Relaxed structures from a DFT study of C on O's site in MgO (Fm-3m)

They can include metastable forms and reference structures, such as a clean host or a free molecule. Learned potentials proposed many of the starting structures, and made any amorphous part.

A periodic cell (CMg39O38, charge +1, net moment 3 μB), relaxed in HSE06:
78
Lattice="-6.306 4.204 6.306 -6.306 -6.306 4.204 6.306 4.204 6.306" pbc="T T T"
O -2.101 -2.108 2.106
Mg -2.114 -0.015 2.1
O 0.008 0.007 2.101
Mg -4.2 -4.208 4.062
Mg -6.306 -6.302 4.204
O -4.202 -2.112 4.204
Mg -2.099 -2.104 4.204
Mg -4.201 0.014 4.186
O -2.101 0.002 4.2
Mg 0.002 0.003 4.198
O -4.203 2.106 4.204
Mg -2.116 2.105 4.216
O 0.006 2.104 4.194
Mg 2.103 2.106 4.34
Mg -6.448 -4.204 6.302
C -4.202 -4.204 6.303
O -6.299 -2.108 6.301
O -2.105 -2.108 6.301
Mg -4.202 -1.962 6.298
Mg -6.317 0.016 6.297
O -4.202 0.024 6.299
Mg -2.086 0.016 6.297
O 0.003 0.007 6.296
O -6.302 2.109 6.309
Mg -4.201 2.093 6.295
O -2.1 2.109 6.309
Mg -0.011 2.108 6.318
O 2.105 2.105 6.325
O -4.203 4.209 6.313
O -8.406 -2.102 8.404
Mg -6.304 -2.105 8.402
O -4.201 -2.107 8.394
Mg -2.098 -2.105 8.402
Mg -8.393 -0.005 8.39
O -6.304 -0.006 8.398
Mg -4.202 0.01 8.414
O -2.101 -0.007 8.398
Mg -0.012 -0.005 8.389
Mg -6.317 2.087 8.411
O -4.202 2.078 8.409
Mg -2.086 2.087 8.411
O 0.003 2.096 8.412
Mg 2.104 2.111 8.394
Mg -4.201 4.064 8.41
O -2.104 4.211 8.407
Mg 0.018 4.189 8.407
O 2.105 4.201 8.408
Mg -8.406 -2.098 10.51
O -6.303 -2.101 10.508
Mg -4.203 -2.088 10.52
O -2.103 -2.101 10.508
O -8.41 -0.001 10.514
Mg -6.287 -0.002 10.491
O -4.2 -0.004 10.504
Mg -2.113 -0.002 10.492
O 0.009 -0.001 10.513
O -6.303 2.101 10.508
Mg -4.202 2.088 10.521
O -2.102 2.101 10.508
Mg 0.001 2.1 10.51
O -4.201 4.214 10.503
Mg -2.098 4.206 10.503
O 0.005 4.206 10.506
O -2.106 6.307 10.501
Mg 0.016 6.309 10.522
Mg -8.261 0 12.61
O -6.274 0 12.609
Mg -4.201 0 12.609
O -2.129 0 12.609
Mg -6.289 2.118 12.607
O -4.202 2.105 12.605
Mg -2.115 2.118 12.607
Mg -4.202 4.195 12.62
O -2.101 4.211 12.602
Mg -2.085 6.312 12.625
O -6.301 2.102 14.71
Mg -4.201 2.088 14.697
O -4.202 4.2 14.688

A periodic cell (CMg39O38, net moment 2 μB), relaxed in HSE06:
78
Lattice="-6.306 4.204 6.306 -6.306 -6.306 4.204 6.306 4.204 6.306" pbc="T T T"
O -2.103 -2.098 2.1
Mg -2.103 -0.003 2.103
O 0.004 0.007 2.101
Mg -4.173 -4.235 4.122
Mg -6.301 -6.3 4.207
O -4.203 -2.104 4.206
Mg -2.105 -2.106 4.208
Mg -4.202 0.001 4.197
O -2.104 -0.001 4.202
Mg 0.005 0.009 4.198
O -4.204 2.095 4.194
Mg -2.112 2.103 4.215
O -0.034 2.11 4.238
Mg 2.073 2.138 4.283
Mg -6.388 -4.17 6.335
C -4.203 -4.202 6.305
O -6.343 -2.061 6.31
O -2.104 -2.104 6.304
Mg -4.234 -2.02 6.337
Mg -6.32 0.016 6.3
O -4.205 0.018 6.304
Mg -2.095 0.002 6.301
O 0.003 0.001 6.306
O -6.309 2.106 6.304
Mg -4.204 2.097 6.294
O -2.106 2.095 6.311
Mg -0.011 2.104 6.316
O 2.099 2.109 6.321
O -4.198 4.168 6.266
Mg -2.093 4.198 6.297
O 0.006 4.206 6.31
O -8.412 -2.1 8.401
Mg -6.313 -2.091 8.414
O -4.208 -2.061 8.445
Mg -2.105 -2.103 8.403
Mg -8.395 0.003 8.395
O -6.3 0.012 8.4
Mg -4.201 0.01 8.417
O -2.097 0.001 8.406
Mg 0.001 -0.003 8.405
Mg -6.311 2.105 8.41
O -4.201 2.089 8.407
Mg -2.086 2.091 8.41
O 0.012 2.091 8.411
Mg 2.105 2.103 8.409
Mg -4.172 4.126 8.374
O -2.063 4.168 8.401
Mg 0.013 4.191 8.409
O 2.105 4.204 8.406
Mg -4.203 -2.086 10.519
O -2.1 -2.098 10.512
O -8.371 -0.003 10.473
Mg -6.294 0.004 10.496
O -4.201 0.011 10.517
Mg -2.103 0.001 10.507
O 0.005 0.001 10.514
O -6.302 2.108 10.509
Mg -4.203 2.105 10.514
O -2.104 2.101 10.509
Mg 0.005 2.1 10.517
O -4.203 4.211 10.505
Mg -2.104 4.211 10.5
O 0.005 4.21 10.508
O -2.105 6.311 10.503
Mg 0.003 6.31 10.51
Mg -8.323 -0.029 12.58
O -6.287 0.001 12.607
Mg -4.203 0.002 12.61
O -2.118 0.004 12.614
Mg -6.303 2.11 12.608
O -4.205 2.107 12.61
Mg -2.112 2.12 12.608
Mg -4.205 4.208 12.608
O -2.111 4.219 12.606
Mg -2.1 6.314 12.612
O -6.306 2.103 14.71
Mg -4.203 2.09 14.702
O -4.199 4.201 14.696

A periodic cell (CMg39O38, charge -1, net moment 1 μB), relaxed in HSE06:
78
Lattice="-6.306 4.204 6.306 -6.306 -6.306 4.204 6.306 4.204 6.306" pbc="T T T"
O -2.106 -2.102 2.105
Mg -2.097 0.002 2.106
O -0.029 -0.026 2.102
Mg -6.298 -6.297 4.209
Mg -4.236 -4.229 4.197
O -4.203 -2.07 4.174
Mg -2.112 -2.111 4.22
Mg -4.201 -0.002 4.202
O -2.102 0.006 4.203
Mg 0.015 0.019 4.19
O -4.199 2.089 4.192
Mg -2.096 2.107 4.204
O -0.021 2.111 4.23
Mg 2.139 2.137 4.215
O -4.201 4.142 6.243
Mg -6.311 -4.171 6.275
C -4.202 -4.201 6.307
Mg -4.23 -2.091 6.335
O -2.068 -2.066 6.308
O -6.369 -2.031 6.307
Mg -6.317 0.014 6.308
O -4.205 0.008 6.306
Mg -2.097 0.003 6.301
O 0.009 0.009 6.306
O -6.294 2.101 6.321
Mg -4.199 2.095 6.302
O -2.099 2.096 6.304
Mg 0.003 2.11 6.304
O 2.107 2.114 6.312
O -8.409 -2.099 8.408
Mg -6.3 -2.099 8.403
Mg -2.105 -2.101 8.405
Mg -8.406 0.002 8.414
O -6.304 0.016 8.412
Mg -4.204 0.016 8.416
O -2.11 0.011 8.397
Mg -0.007 0.001 8.398
Mg -6.306 2.109 8.417
O -4.198 2.104 8.412
Mg -2.086 2.097 8.41
O 0.018 2.097 8.4
Mg 2.106 2.102 8.41
O -2.035 4.143 8.409
Mg -4.173 4.201 8.38
Mg 0.011 4.197 8.41
O 2.107 4.213 8.402
O -4.203 -2.03 8.474
O -0.063 0.004 10.446
Mg -8.41 -2.095 10.517
O -6.301 -2.095 10.513
Mg -4.202 -2.085 10.518
O -2.102 -2.095 10.519
O -8.383 0.001 10.489
Mg -6.308 0.005 10.512
O -4.205 0.023 10.526
Mg -2.109 0.005 10.501
O -6.302 2.106 10.514
Mg -4.202 2.113 10.515
O -2.107 2.106 10.512
Mg 0.006 2.101 10.516
O -4.2 4.181 10.542
Mg -2.103 4.214 10.506
O 0.01 4.209 10.511
Mg 0.012 6.31 10.522
O -2.034 6.311 10.578
Mg -8.399 -0.023 12.648
O -6.299 0.001 12.616
Mg -4.202 0.004 12.614
O -2.106 0.008 12.611
Mg -6.306 2.109 12.61
O -4.204 2.102 12.622
Mg -2.108 2.119 12.613
Mg -4.203 4.213 12.613
O -2.114 4.219 12.623
Mg -2.09 6.315 12.626
O -6.301 2.104 14.707
Mg -4.203 2.096 14.709
O -4.204 4.202 14.709

A periodic cell (CMg39O38, charge -2), relaxed in HSE06:
78
Lattice="-6.306 4.204 6.306 -6.306 -6.306 4.204 6.306 4.204 6.306" pbc="T T T"
O -2.112 -2.11 2.09
O -0.072 -0.073 2.102
Mg -2.103 -0.003 2.102
O -4.202 -2.027 4.124
Mg -6.292 -6.291 4.217
Mg -4.201 -4.203 4.245
Mg -2.113 -2.114 4.214
Mg -4.203 0 4.196
O -2.106 0.006 4.199
Mg 0.014 0.016 4.19
O -4.203 2.084 4.188
Mg -2.103 2.106 4.208
Mg 2.1 2.105 4.159
O -0.072 2.107 4.278
O -4.202 4.128 6.234
Mg -6.262 -4.2 6.302
C -4.203 -4.202 6.304
Mg -4.202 -2.143 6.302
O -6.379 -2.025 6.302
O -2.027 -2.025 6.302
Mg -6.31 0.007 6.299
O -4.203 0.004 6.298
Mg -2.095 0.007 6.299
O 0.013 0.012 6.315
O -6.293 2.094 6.314
Mg -4.203 2.097 6.308
O -2.113 2.094 6.315
Mg -0.004 2.11 6.31
O 2.103 2.111 6.306
O -8.412 -2.103 8.403
Mg -6.292 -2.112 8.392
Mg -2.114 -2.113 8.392
Mg -8.401 -0.003 8.402
O -6.293 0.013 8.396
Mg -4.203 0.01 8.403
O -2.113 0.013 8.396
Mg -0.005 -0.003 8.403
Mg -6.31 2.1 8.412
O -4.203 2.103 8.413
Mg -2.096 2.1 8.412
O 0.013 2.095 8.397
Mg 2.104 2.101 8.399
O -2.026 4.132 8.408
Mg -4.203 4.25 8.407
Mg 0.005 4.202 8.408
O 2.103 4.222 8.386
O -4.204 -2.021 8.479
O -8.333 0 10.432
O -0.075 0.001 10.434
Mg -8.418 -2.088 10.523
O -6.3 -2.096 10.512
Mg -4.203 -2.093 10.506
O -2.106 -2.097 10.512
Mg -6.302 0.001 10.503
O -4.203 0.023 10.524
Mg -2.104 0.001 10.503
O -6.3 2.101 10.512
Mg -4.203 2.107 10.515
O -2.107 2.101 10.512
Mg 0.014 2.09 10.52
Mg -2.114 4.221 10.496
O 0.007 4.21 10.505
Mg 0.005 6.31 10.514
O -4.204 4.134 10.588
O -2.025 6.31 10.583
Mg -8.45 0.001 12.612
O -6.3 0.003 12.611
Mg -4.203 0.003 12.611
O -2.105 0.002 12.611
Mg -6.302 2.11 12.609
O -4.203 2.089 12.632
Mg -2.104 2.11 12.609
Mg -4.204 4.21 12.619
O -2.113 4.216 12.621
Mg -2.096 6.314 12.614
O -6.3 2.101 14.709
Mg -4.203 2.098 14.716
O -4.203 4.199 14.712

A periodic cell (CMg39O38, charge +6), relaxed in DD-RSH-CAM:
78
Lattice="-6.306 4.204 6.306 -6.306 -6.306 4.204 6.306 4.204 6.306" pbc="T T T"
O -2.049 -2.057 2.142
Mg -2.28 0.002 2.1
O 0.376 0.378 2.304
C 0.911 0.923 3.309
O 0.385 1.946 3.824
Mg -4.199 -4.22 3.993
Mg -2.193 -2.213 4.195
Mg -4.236 0.026 4.187
O -2.154 0.048 4.179
O -4.238 2.136 4.194
Mg -2.281 2.132 4.191
O -4.208 -2.171 4.254
Mg -0.382 -0.365 4.543
Mg 2.387 2.364 4.516
Mg -6.633 -3.942 6.053
O -6.268 -2.083 6.289
O -2.107 -2.114 6.265
Mg -4.185 -1.877 6.274
Mg -6.304 0.04 6.284
O -4.206 0.061 6.297
O 0.022 0.056 6.313
Mg -4.227 2.074 6.252
O -2.067 2.121 6.269
O 4.244 4.205 6.335
Mg -2.169 0.072 6.376
O 2.104 2.116 6.359
O -6.285 2.167 6.363
Mg 0.002 2.132 6.47
Mg -3.93 3.901 8.157
O -4.184 -2.096 8.333
O -8.361 -2.127 8.354
Mg -6.285 -1.957 8.364
Mg -2.04 -2.049 8.355
Mg -8.39 -0.002 8.386
O -6.309 -0.004 8.391
Mg -4.185 0 8.401
O -2.09 0.005 8.402
Mg -0.007 0.01 8.4
Mg -6.291 1.945 8.418
O -4.2 2.063 8.435
Mg -2.036 2.056 8.445
O 0.012 2.105 8.44
Mg 2.107 2.123 8.429
O -2.07 4.243 8.412
Mg 0.042 4.208 8.409
O 2.07 4.195 8.415
O -4.363 4.616 10.13
Mg -8.333 -2.107 10.429
O -6.279 -2.146 10.435
Mg -2.156 -0.035 10.447
O -10.508 -2.066 10.501
O -8.445 -0.034 10.543
Mg -6.287 -0.037 10.497
O -4.204 -0.036 10.488
O 0.033 -0.019 10.506
Mg -4.185 1.932 10.513
O -6.272 2.063 10.487
O -2.124 2.145 10.506
Mg 0.035 2.149 10.469
Mg -1.924 4.231 10.499
O 0.039 4.225 10.517
O -2.064 6.323 10.452
Mg 0.041 6.317 10.513
Mg -4.219 -2.049 10.562
O -4.215 2.181 12.548
Mg -8.168 0.008 12.586
O -6.242 -0.002 12.588
Mg -4.224 0.001 12.604
O -2.167 -0.009 12.61
Mg -2.178 2.199 12.579
O -2.129 4.259 12.56
Mg -6.248 2.042 12.671
Mg -2.016 6.337 12.702
Mg -4.194 4.242 12.75
O -6.284 2.12 14.677
Mg -4.189 2.102 14.675
O -4.179 4.21 14.689
Mg -6.297 2.108 16.65

A periodic cell (CMg39O38, charge +5, net moment 1 μB), relaxed in DD-RSH-CAM:
78
Lattice="-6.306 4.204 6.306 -6.306 -6.306 4.204 6.306 4.204 6.306" pbc="T T T"
O -2.054 -2.059 2.133
Mg -2.243 0.008 2.109
O 0.284 0.284 2.334
C 1.007 1.013 3.202
O 0.289 1.895 3.914
Mg -4.193 -4.209 4.007
O -4.207 -2.158 4.249
Mg -2.158 -2.169 4.208
Mg -4.226 0.026 4.194
O -2.136 0.022 4.194
O -4.224 2.135 4.192
Mg -2.245 2.116 4.189
Mg -0.261 -0.249 4.438
Mg 2.333 2.318 4.469
Mg -6.584 -3.984 6.096
O 0.023 4.162 6.242
O -6.268 -2.09 6.295
O -2.13 -2.134 6.29
Mg -4.189 -1.892 6.283
Mg -6.304 0.041 6.287
Mg -2.139 0.048 6.345
O 0.005 0.027 6.312
O -4.202 0.057 6.3
Mg -4.212 2.08 6.258
O -2.061 2.12 6.266
O 2.108 2.113 6.349
O 4.246 4.214 6.339
Mg 0.009 2.115 6.445
O -6.285 2.167 6.354
Mg -3.977 3.951 8.195
O -8.365 -2.129 8.362
O -4.193 -2.101 8.352
Mg -2.054 -2.06 8.374
Mg -6.287 -1.982 8.37
Mg -8.392 0.003 8.385
O -6.31 -0.002 8.392
Mg -4.187 0.006 8.401
O -2.092 0.002 8.402
Mg -0.007 0.007 8.398
Mg -6.291 1.975 8.422
O -4.197 2.073 8.417
Mg -2.049 2.063 8.428
O 0.009 2.106 8.438
Mg 2.111 2.123 8.422
O -2.082 4.244 8.408
Mg 0.039 4.206 8.406
O 2.082 4.199 8.419
O -4.421 4.502 10.232
Mg -8.346 -2.103 10.441
O -10.505 -2.063 10.502
O -8.441 -0.023 10.54
Mg -6.29 -0.026 10.498
O -4.204 -0.031 10.49
Mg -2.147 -0.017 10.458
O 0.035 -0.005 10.511
Mg -4.202 1.961 10.5
O -6.294 2.076 10.499
O -2.132 2.149 10.501
Mg 0.023 2.147 10.478
Mg -1.955 4.232 10.494
O 0.032 4.227 10.515
O -2.08 6.317 10.465
Mg 0.039 6.323 10.509
Mg -4.212 -2.061 10.555
O -4.211 2.172 12.547
Mg -8.192 0.009 12.592
O -6.251 -0.001 12.591
Mg -4.222 0.008 12.601
O -2.157 0.001 12.606
Mg -6.269 2.069 12.644
Mg -2.163 2.183 12.582
O -2.127 4.251 12.56
Mg -4.204 4.237 12.723
Mg -2.031 6.337 12.684
O -6.291 2.118 14.681
Mg -4.194 2.107 14.672
O -4.181 4.213 14.686
Mg -6.291 2.12 16.678

A periodic cell (CMg39O38, charge +4), relaxed in DD-RSH-CAM:
78
Lattice="-6.306 4.204 6.306 -6.306 -6.306 4.204 6.306 4.204 6.306" pbc="T T T"
O -2.056 -2.063 2.123
Mg -2.204 0.014 2.118
O 0.229 0.233 2.359
C 1.082 1.089 3.121
Mg -4.193 -4.208 4.029
O 0.228 1.861 3.968
O -4.207 -2.151 4.242
Mg -2.143 -2.151 4.212
Mg -4.217 0.022 4.195
O -2.138 0.004 4.208
O -4.212 2.131 4.189
Mg -2.203 2.104 4.183
Mg -0.2 -0.192 4.389
Mg 2.3 2.287 4.41
Mg -6.521 -4.012 6.12
O -6.275 -2.084 6.294
O -2.135 -2.14 6.301
Mg -4.195 -1.921 6.291
Mg -6.303 0.038 6.289
O -4.202 0.05 6.302
Mg -2.126 0.035 6.332
O -0.006 0.008 6.326
Mg -4.205 2.088 6.264
O -2.062 2.116 6.266
O 2.114 2.115 6.332
O -6.287 2.16 6.347
O 4.247 4.217 6.337
Mg 0.014 2.103 6.402
Mg -4.008 4.01 8.218
O -8.365 -2.123 8.367
O -4.191 -2.095 8.368
Mg -2.057 -2.066 8.383
Mg -6.283 -2.006 8.372
Mg -8.392 0.007 8.385
O -6.308 0.004 8.394
Mg -4.186 0.012 8.401
O -2.093 0.005 8.403
Mg -0.006 0.007 8.397
Mg -6.287 2.011 8.429
O -4.189 2.088 8.406
Mg -2.053 2.075 8.416
O 0.016 2.109 8.422
Mg 2.119 2.123 8.412
O -2.08 4.235 8.403
Mg 0.038 4.205 8.4
O 2.094 4.202 8.414
O -4.455 4.443 10.282
Mg -8.352 -2.103 10.448
O -10.501 -2.069 10.493
O -6.284 -2.137 10.453
Mg -4.204 -2.067 10.543
O -8.436 -0.019 10.536
Mg -6.289 -0.018 10.499
O -4.199 -0.019 10.489
Mg -2.135 -0.007 10.467
O 0.029 0.004 10.502
Mg -4.212 2 10.494
O -6.308 2.071 10.512
O -2.129 2.15 10.497
Mg 0.021 2.144 10.478
Mg -1.98 4.234 10.49
O 0.029 4.228 10.511
O -2.079 6.317 10.478
Mg 0.037 6.325 10.508
Mg -8.22 0.002 12.599
O -6.257 -0.002 12.595
Mg -4.213 0.01 12.596
O -2.136 0.011 12.599
Mg -6.277 2.081 12.634
O -4.204 2.162 12.554
Mg -2.146 2.17 12.582
O -2.123 4.245 12.564
Mg -4.212 4.235 12.69
Mg -2.042 6.337 12.666
O -6.288 2.115 14.69
Mg -4.188 2.105 14.673
O -4.181 4.214 14.682
Mg -6.285 2.125 16.71

A periodic cell (CMg39O38, charge +3, net moment 1 μB), relaxed in DD-RSH-CAM:
78
Lattice="-6.306 4.204 6.306 -6.306 -6.306 4.204 6.306 4.204 6.306" pbc="T T T"
O -2.08 -2.106 2.127
Mg -2.124 -0.022 2.108
O 0.009 0.04 2.101
C 0.902 2.099 3.304
Mg -4.188 -4.215 3.978
Mg -2.112 -2.135 4.215
Mg -0.016 -0.16 4.211
Mg -4.202 0.006 4.19
O -2.08 0.017 4.2
O -4.213 2.117 4.21
Mg -2.234 2.112 4.198
O 0.026 2.103 4.174
O -4.202 -2.174 4.25
Mg 2.498 2.104 4.522
Mg -6.633 -4.205 5.919
O -2.139 -2.17 6.299
O -6.298 -2.143 6.293
Mg -4.21 -1.949 6.312
Mg -6.303 0.028 6.271
O -4.199 0.024 6.292
Mg -2.088 0.025 6.281
O 0.007 0.025 6.26
O -6.272 2.115 6.315
Mg -4.198 2.101 6.305
O -2.072 2.12 6.276
Mg 0.008 2.116 6.43
O 2.126 2.109 6.37
O -8.383 -2.116 8.393
O -4.194 -2.147 8.387
Mg -2.048 -2.079 8.376
Mg -6.319 -1.951 8.414
Mg -8.394 0.005 8.377
O -6.3 0.018 8.391
Mg -4.194 0.022 8.386
O -2.101 -0.003 8.358
Mg -0.004 -0.006 8.354
Mg -6.296 2.078 8.41
O -4.191 2.084 8.407
Mg -2.089 2.098 8.398
O 0.008 2.113 8.414
Mg 2.129 2.111 8.405
Mg -4.21 4.053 8.421
Mg 0.044 4.201 8.409
O 2.116 4.19 8.416
O -2.137 4.26 8.41
Mg -2.186 -0.01 10.39
O 0.028 -0.005 10.393
Mg -8.404 -2.096 10.509
O -6.291 -2.12 10.48
Mg -4.192 -2.084 10.528
O -2.082 -2.103 10.492
O -8.438 -0.012 10.539
Mg -6.272 0.002 10.491
O -4.204 -0.013 10.471
O -6.294 2.072 10.508
Mg -4.178 2.075 10.518
O -2.089 2.086 10.491
Mg 0.014 2.124 10.466
O -4.188 4.245 10.498
Mg -2.045 4.172 10.494
O 0.028 4.194 10.498
O -1.978 6.306 10.473
Mg 0.056 6.305 10.512
O -10.508 -2.041 10.556
Mg -8.174 -0.009 12.592
O -6.234 -0.011 12.585
Mg -4.203 -0.002 12.586
O -2.173 -0.002 12.594
Mg -6.263 2.097 12.607
O -4.19 2.111 12.587
Mg -2.122 2.131 12.597
Mg -4.188 4.187 12.611
O -2.077 4.223 12.59
Mg -1.991 6.316 12.704
O -4.182 4.2 14.648
O -6.28 2.108 14.679
Mg -4.201 2.1 14.67
Mg -6.284 2.079 16.764

A periodic cell (CMg39O38, charge +2, net moment 2 μB), relaxed in DD-RSH-CAM:
78
Lattice="-6.306 4.204 6.306 -6.306 -6.306 4.204 6.306 4.204 6.306" pbc="T T T"
O -2.11 -2.117 2.138
Mg -2.132 -0.029 2.118
O -0.041 -0.04 2.073
O 0.723 2.104 3.484
Mg -4.226 -4.215 4.11
Mg 0.052 -0.096 4.149
O -4.203 -2.122 4.236
Mg -2.106 -2.12 4.225
Mg -4.234 0.001 4.205
O -2.061 0.064 4.2
O -4.257 2.11 4.22
Mg -2.304 2.11 4.205
Mg 2.375 2.103 4.505
Mg -6.61 -4.209 6.038
O -6.348 -2.063 6.277
O -2.112 -2.116 6.303
Mg -4.202 -1.974 6.313
Mg -6.329 0.015 6.287
O -4.2 0.028 6.296
Mg -2.08 0.029 6.284
O 0.009 0.066 6.254
O -6.306 2.095 6.319
Mg -4.232 2.096 6.32
O -2.061 2.112 6.265
O 0.01 4.147 6.261
Mg -2.097 4.197 6.302
O 4.192 4.205 6.317
O 2.088 2.106 6.383
Mg 0.002 2.111 6.503
C -4.623 -4.203 6.725
O -8.366 -2.157 8.403
O -4.165 -2.06 8.443
Mg -2.085 -2.074 8.401
Mg -6.251 -2.01 8.353
Mg -8.411 -0.009 8.414
O -6.315 0.007 8.411
Mg -4.199 0.018 8.408
O -2.1 0.018 8.383
Mg -0.02 -0.01 8.406
Mg -6.316 2.081 8.415
O -4.197 2.083 8.408
Mg -2.108 2.099 8.431
Mg 2.116 2.103 8.445
Mg -4.207 4.082 8.412
O -2.118 4.215 8.412
Mg 0.002 4.21 8.436
O 2.089 4.199 8.432
O -0.005 2.108 8.456
Mg -2.175 -0.003 10.438
O -0.028 -0.007 10.45
O -10.518 -2.089 10.526
Mg -4.207 -2.073 10.54
Mg -6.303 -0.005 10.501
O -4.219 0.003 10.514
O -6.308 2.085 10.515
Mg -4.196 2.084 10.539
O -2.112 2.081 10.517
Mg -0.01 2.126 10.513
Mg -2.091 4.173 10.518
O -0.006 4.208 10.508
O -2.039 6.306 10.537
Mg 0.002 6.307 10.526
O -8.446 -0.017 10.551
O -4.17 4.164 10.55
Mg -8.304 -0.009 12.633
O -6.301 -0.012 12.6
Mg -4.241 0.002 12.604
O -2.18 0 12.633
Mg -6.305 2.103 12.608
O -4.221 2.099 12.632
Mg -2.132 2.134 12.619
Mg -4.206 4.176 12.639
O -2.114 4.219 12.632
Mg -0.011 8.381 12.601
Mg -2.037 6.308 12.697
O -6.312 2.114 14.699
Mg -4.237 2.104 14.712
O -4.211 4.191 14.713

A periodic cell (CMg39O38, charge +1, net moment 3 μB), relaxed in DD-RSH-CAM:
78
Lattice="-6.306 4.204 6.306 -6.306 -6.306 4.204 6.306 4.204 6.306" pbc="T T T"
O -2.101 -2.109 2.106
Mg -2.116 -0.017 2.101
O 0.01 0.009 2.101
Mg -4.2 -4.208 4.037
O -4.202 -2.114 4.207
Mg -2.098 -2.103 4.204
Mg -4.201 0.016 4.185
O -2.101 0.002 4.2
Mg 0.001 0.002 4.198
O -4.204 2.106 4.204
Mg -2.118 2.105 4.218
O 0.008 2.104 4.192
Mg 2.103 2.107 4.364
Mg -6.473 -4.204 6.302
C -4.202 -4.204 6.303
O -6.297 -2.11 6.301
O -2.106 -2.11 6.301
Mg -4.202 -1.938 6.297
Mg -6.319 0.017 6.297
O -4.202 0.03 6.299
Mg -2.085 0.017 6.297
O 0.003 0.007 6.296
O -6.302 2.109 6.31
Mg -4.201 2.094 6.294
O -2.1 2.109 6.31
Mg -0.012 2.108 6.32
O 2.105 2.106 6.331
O -8.407 -2.102 8.404
Mg -6.304 -2.104 8.403
O -4.201 -2.109 8.392
Mg -2.097 -2.105 8.402
Mg -8.391 -0.005 8.389
O -6.304 -0.006 8.398
Mg -4.202 0.009 8.415
O -2.101 -0.007 8.398
Mg -0.013 -0.005 8.388
Mg -6.319 2.086 8.411
O -4.202 2.072 8.409
Mg -2.085 2.086 8.411
O 0.003 2.095 8.412
Mg 2.104 2.112 8.395
Mg -4.201 4.039 8.41
O -2.106 4.213 8.407
Mg 0.019 4.187 8.407
O 2.105 4.201 8.408
O -10.509 -2.094 10.52
Mg -8.405 -2.099 10.509
O -6.303 -2.101 10.508
Mg -4.203 -2.087 10.522
O -2.103 -2.101 10.508
Mg -0.001 -2.099 10.51
O -8.411 -0.001 10.516
Mg -6.286 -0.002 10.49
O -4.2 -0.004 10.504
Mg -2.115 -0.002 10.49
O 0.011 -0.001 10.515
O -6.302 2.101 10.508
Mg -4.202 2.087 10.523
O -2.102 2.1 10.508
Mg 0 2.101 10.51
O -4.201 4.216 10.501
Mg -2.097 4.206 10.504
O 0.005 4.207 10.506
O -2.108 6.308 10.499
Mg 0.018 6.309 10.524
Mg -8.236 0 12.61
O -6.267 0 12.609
Mg -4.201 0 12.609
O -2.135 0 12.609
Mg -6.287 2.119 12.607
O -4.202 2.105 12.605
Mg -2.117 2.119 12.607
Mg -4.202 4.194 12.619
O -2.101 4.211 12.602
Mg -2.084 6.312 12.626
O -6.3 2.102 14.71
Mg -4.2 2.086 14.696
O -4.202 4.2 14.682

A periodic cell (CMg39O38, net moment 2 μB), relaxed in DD-RSH-CAM:
78
Lattice="-6.306 4.204 6.306 -6.306 -6.306 4.204 6.306 4.204 6.306" pbc="T T T"
O -2.103 -2.099 2.1
Mg -2.104 -0.005 2.103
O 0 0.002 2.101
Mg -4.171 -4.239 4.118
Mg -6.301 -6.299 4.208
O -4.203 -2.102 4.199
Mg -2.106 -2.106 4.209
Mg -4.203 0.002 4.194
O -2.104 -0.001 4.202
Mg 0.006 0.009 4.196
O -4.205 2.093 4.193
Mg -2.114 2.102 4.217
O -0.04 2.111 4.243
Mg 2.071 2.141 4.287
Mg -6.393 -4.169 6.336
C -4.203 -4.202 6.305
O -6.349 -2.056 6.309
O -2.099 -2.099 6.303
Mg -4.236 -2.016 6.336
Mg -6.322 0.018 6.3
O -4.206 0.012 6.304
Mg -2.094 0.004 6.301
O 0.003 0.002 6.305
O -6.308 2.106 6.305
Mg -4.204 2.089 6.292
O -2.106 2.095 6.311
Mg -0.013 2.104 6.317
O 2.099 2.111 6.315
O -4.198 4.159 6.263
Mg -2.093 4.198 6.299
O -8.411 -2.1 8.403
Mg -6.313 -2.091 8.412
O -4.208 -2.053 8.448
Mg -2.105 -2.104 8.401
Mg -8.393 0.003 8.394
O -6.3 0.011 8.399
Mg -4.202 0.017 8.419
O -2.097 0.001 8.405
Mg -0.001 -0.004 8.403
Mg -6.312 2.103 8.41
O -4.2 2.095 8.407
Mg -2.083 2.089 8.411
O 0.013 2.09 8.41
Mg 2.105 2.104 8.403
Mg -4.17 4.123 8.375
O -2.057 4.163 8.402
Mg 0.015 4.188 8.408
O 2.105 4.204 8.405
O -6.301 -2.099 10.512
Mg -4.204 -2.082 10.52
O -2.1 -2.097 10.512
O -8.366 -0.004 10.468
Mg -6.292 0.005 10.494
O -4.201 0.014 10.518
Mg -2.104 0.002 10.505
O 0.001 0 10.51
O -6.301 2.108 10.509
Mg -4.203 2.105 10.517
O -2.103 2.102 10.51
Mg 0.007 2.098 10.517
O -4.203 4.208 10.512
Mg -2.106 4.213 10.5
O 0.004 4.209 10.507
O -2.1 6.311 10.507
Mg 0.004 6.309 10.512
Mg -8.319 -0.03 12.579
O -6.291 0 12.607
Mg -4.203 0.002 12.61
O -2.115 0.005 12.614
Mg -6.301 2.112 12.608
O -4.204 2.106 12.611
Mg -2.115 2.123 12.609
Mg -4.204 4.206 12.614
O -2.112 4.221 12.607
Mg -2.098 6.315 12.614
O -6.305 2.102 14.709
Mg -4.202 2.086 14.701
O -4.199 4.2 14.702
